Crystal record: Pd5Pt3Ge4Si4 (Cm)

Pd5Pt3Ge4Si4 was derived from Pd2GeSi (Pmn21; itself made from PtSi by substitution) by replacing 37.5% of the Pd by Pt in an ordered pattern.

Method
PBE: plane-wave DFT (VASP), gave the structure
PET-OMAD-S: machine-learned potential, relaxed for itself

Computing times, on virtual CPUs of a shared server
Method | k-points | One run
PBE (VASP) | 6×6×6 | 3.4 min on 12 CPUs
PET-OMAD-S | n/a | under 1 s on 1 CPU
One run is the wall time to compute the 16-atom cell from scratch, at fixed geometry with those k-points, plus any analysis of its bands, orbitals and charges, which differs between methods.

The density of states is a broadened average over interpolated bands, and can be 20% or more from the value at the Fermi level itself.

Structure
The crystal is monoclinic (Cm). Its primitive cell in POSCAR format:
Pd5Pt3Ge4Si4
1.0
-3.5796 5.7985 0.001
-3.5796 -5.7985 -0.001
3.5796 0.0011 6.1509
Si Ge Pd Pt
4 4 5 3
Direct
0.2441 0.1735 0.9177
0.7436 0.6747 0.9182
0.6757 0.7432 0.4193
0.1761 0.2436 0.4193
0.2551 0.8175 0.0809
0.7634 0.3257 0.0809
0.3192 0.761 0.5802
0.8227 0.2568 0.5795
0.0182 0.79 0.3082
0.5261 0.2807 0.3068
0.7242 0.9666 0.1908
0.7839 0.0222 0.8098
0.2877 0.5259 0.8098
0.4651 0.2291 0.6923
0.9632 0.7272 0.6923
0.2316 0.4624 0.194

Properties
Property | PBE | PET-OMAD-S
Formation energy (eV/atom) | −0.531 | −0.602
Volume per atom (Å³) | 15.96 | 15.31
Bulk modulus (GPa) | n/a | 156
Density of states within 0.4 eV of E_F (states/eV per atom) | 0.28 | n/a

It has no band gap in PBE.

Stability
At 0 K, PET-OMAD-S finds no imaginary vibration in a supercell of 64 atoms. Its PBE energy of mixing from Pd2GeSi and Pt2GeSi in the Pmn21 structure is −15 meV/atom.